Relaxed structures: BaHBr2

In BaHBr2, one Ba atom in 8 (10-fold site) was replaced by K, Sr or Eu. All runs used one cell of 32 atoms, in which the atoms and the lattice relaxed.

BaHBr2 (P2/m), relaxed in PBEsol (our DFT code):
{"group": "P2/m", "cell": {"a": 5.361, "b": 5.411, "c": 7.63, "beta": 90.79}, "sites": [["Ba", "1a", 0, 0, 0], ["Ba", "1h", 0.5, 0.5, 0.5], ["Br", "2m", 0.4956, 0, 0.7503], ["Br", "2n", 0.0017, 0.5, 0.7533], ["H", "2m", 0.0558, 0, 0.5317]]}

BaHBr2 (P2/m), relaxed in vdW-DF3-opt1 (Quantum ESPRESSO):
{"group": "P2/m", "cell": {"a": 5.386, "b": 5.429, "c": 7.66, "beta": 90.66}, "sites": [["Ba", "1a", 0, 0, 0], ["Ba", "1h", 0.5, 0.5, 0.5], ["Br", "2m", 0.4965, 0, 0.7507], ["Br", "2n", 0.0016, 0.5, 0.7532], ["H", "2m", 0.0551, 0, 0.5313]]}

K substituting for Ba (10-fold site) in BaHBr2 (P2/m), 1 in 8, relaxed in PBEsol (our DFT code):
{"group": "C2/m", "cell": {"a": 18.682, "b": 10.752, "c": 10.664, "beta": 124.09}, "sites": [["Ba", "2b", 0, 0.5, 0], ["Ba", "2c", 0, 0, 0.5], ["Ba", "2d", 0, 0.5, 0.5], ["Ba", "4e", 0.25, 0.25, 0], ["Ba", "4f", 0.25, 0.25, 0.5], ["Br", "4i", 0.1238, 0.5, 0.8708], ["Br", "4i", 0.1238, 0.5, 0.3729], ["Br", "4i", 0.1269, 0, 0.3787], ["Br", "4i", 0.127, 0, 0.8706], ["Br", "8j", 0.1226, 0.2513, 0.6233], ["Br", "8j", 0.1256, 0.254, 0.1266], ["H", "4i", 0.2273, 0, 0.2483], ["H", "4i", 0.2315, 0, 0.7591], ["H", "4i", 0.2323, 0.5, 0.7534], ["H", "4i", 0.2333, 0.5, 0.2564], ["K", "2a", 0, 0, 0]]}

Sr substituting for Ba (10-fold site) in BaHBr2 (P2/m), 1 in 8, relaxed in PBEsol (our DFT code):
{"group": "C2/m", "cell": {"a": 18.454, "b": 10.765, "c": 10.668, "beta": 124.52}, "sites": [["Ba", "2b", 0, 0.5, 0], ["Ba", "2c", 0, 0, 0.5], ["Ba", "2d", 0, 0.5, 0.5], ["Ba", "4e", 0.25, 0.25, 0], ["Ba", "4f", 0.25, 0.25, 0.5], ["Br", "4i", 0.1222, 0, 0.8753], ["Br", "4i", 0.1223, 0, 0.3651], ["Br", "4i", 0.1249, 0.5, 0.8734], ["Br", "4i", 0.1252, 0.5, 0.3721], ["Br", "8j", 0.1209, 0.245, 0.1217], ["Br", "8j", 0.1235, 0.2494, 0.6245], ["H", "4i", 0.2311, 0.5, 0.7576], ["H", "4i", 0.2337, 0, 0.762], ["H", "4i", 0.2341, 0.5, 0.2615], ["H", "4i", 0.2342, 0, 0.2604], ["Sr", "2a", 0, 0, 0]]}

Sr substituting for Ba (10-fold site) in BaHBr2 (P2/m), 1 in 8, relaxed in r2SCAN (our DFT code):
{"group": "C2/m", "cell": {"a": 18.803, "b": 10.946, "c": 10.866, "beta": 124.68}, "sites": [["Ba", "2b", 0, 0.5, 0], ["Ba", "2c", 0, 0, 0.5], ["Ba", "2d", 0, 0.5, 0.5], ["Ba", "4e", 0.25, 0.25, 0], ["Ba", "4f", 0.25, 0.25, 0.5], ["Br", "4i", 0.1218, 0, 0.8757], ["Br", "4i", 0.122, 0, 0.3651], ["Br", "4i", 0.1247, 0.5, 0.8738], ["Br", "4i", 0.1249, 0.5, 0.3724], ["Br", "8j", 0.121, 0.2449, 0.1215], ["Br", "8j", 0.1237, 0.2493, 0.6243], ["H", "4i", 0.2329, 0.5, 0.7598], ["H", "4i", 0.2342, 0, 0.7612], ["H", "4i", 0.2347, 0.5, 0.2606], ["H", "4i", 0.2365, 0, 0.2629], ["Sr", "2a", 0, 0, 0]]}

Sr substituting for Ba (10-fold site) in BaHBr2 (P2/m), 1 in 8, relaxed in HSE06 (our DFT code):
{"group": "C2/m", "cell": {"a": 18.817, "b": 10.961, "c": 10.876, "beta": 124.64}, "sites": [["Ba", "2b", 0, 0.5, 0], ["Ba", "2c", 0, 0, 0.5], ["Ba", "2d", 0, 0.5, 0.5], ["Ba", "4e", 0.25, 0.25, 0], ["Ba", "4f", 0.25, 0.25, 0.5], ["Br", "4i", 0.1219, 0, 0.8753], ["Br", "4i", 0.122, 0, 0.365], ["Br", "4i", 0.1246, 0.5, 0.8735], ["Br", "4i", 0.1249, 0.5, 0.3722], ["Br", "8j", 0.1209, 0.245, 0.1213], ["Br", "8j", 0.1236, 0.2493, 0.6241], ["H", "4i", 0.2327, 0.5, 0.759], ["H", "4i", 0.2342, 0, 0.7613], ["H", "4i", 0.2347, 0.5, 0.2606], ["H", "4i", 0.2357, 0, 0.2615], ["Sr", "2a", 0, 0, 0]]}

Eu substituting for Ba (10-fold site) in BaHBr2 (P2/m), 1 in 8, spin-polarized, relaxed in PBEsol (our DFT code):
{"group": "C2/m", "cell": {"a": 18.437, "b": 10.747, "c": 10.655, "beta": 124.51}, "sites": [["Ba", "2b", 0, 0.5, 0], ["Ba", "2c", 0, 0, 0.5], ["Ba", "2d", 0, 0.5, 0.5], ["Ba", "4e", 0.25, 0.25, 0], ["Ba", "4f", 0.25, 0.25, 0.5], ["Br", "4i", 0.1214, 0, 0.8759], ["Br", "4i", 0.1216, 0, 0.3631], ["Br", "4i", 0.1249, 0.5, 0.8736], ["Br", "4i", 0.1253, 0.5, 0.372], ["Br", "8j", 0.1203, 0.2437, 0.1211], ["Br", "8j", 0.1236, 0.2493, 0.6245], ["Eu", "2a", 0, 0, 0], ["H", "4i", 0.2303, 0.5, 0.7561], ["H", "4i", 0.2334, 0, 0.7619], ["H", "4i", 0.2336, 0, 0.2586], ["H", "4i", 0.234, 0.5, 0.261]]}

Eu substituting for Ba (10-fold site) in BaHBr2 (P2/m), 1 in 8, spin-polarized, relaxed in r2SCAN (our DFT code):
{"group": "C2/m", "cell": {"a": 18.79, "b": 10.928, "c": 10.853, "beta": 124.65}, "sites": [["Ba", "2b", 0, 0.5, 0], ["Ba", "2c", 0, 0, 0.5], ["Ba", "2d", 0, 0.5, 0.5], ["Ba", "4e", 0.25, 0.25, 0], ["Ba", "4f", 0.25, 0.25, 0.5], ["Br", "4i", 0.1213, 0, 0.876], ["Br", "4i", 0.1215, 0, 0.3638], ["Br", "4i", 0.1247, 0.5, 0.8739], ["Br", "4i", 0.125, 0.5, 0.3723], ["Br", "8j", 0.1205, 0.2439, 0.1211], ["Br", "8j", 0.1237, 0.2492, 0.6244], ["Eu", "2a", 0, 0, 0], ["H", "4i", 0.2309, 0.5, 0.7554], ["H", "4i", 0.2342, 0, 0.7615], ["H", "4i", 0.2343, 0, 0.258], ["H", "4i", 0.2348, 0.5, 0.2606]]}

Eu substituting for Ba (10-fold site) in BaHBr2 (P2/m), 1 in 8, spin-polarized, relaxed in HSE06 (our DFT code):
{"group": "C2/m", "cell": {"a": 18.811, "b": 10.953, "c": 10.87, "beta": 124.59}, "sites": [["Ba", "2b", 0, 0.5, 0], ["Ba", "2c", 0, 0, 0.5], ["Ba", "2d", 0, 0.5, 0.5], ["Ba", "4e", 0.25, 0.25, 0], ["Ba", "4f", 0.25, 0.25, 0.5], ["Br", "4i", 0.1216, 0, 0.8754], ["Br", "4i", 0.1218, 0, 0.3646], ["Br", "4i", 0.1246, 0.5, 0.8735], ["Br", "4i", 0.1249, 0.5, 0.372], ["Br", "8j", 0.1208, 0.2446, 0.1212], ["Br", "8j", 0.1236, 0.2493, 0.6242], ["Eu", "2a", 0, 0, 0], ["H", "4i", 0.2313, 0.5, 0.756], ["H", "4i", 0.2341, 0, 0.7612], ["H", "4i", 0.2342, 0, 0.2582], ["H", "4i", 0.2347, 0.5, 0.2604]]}
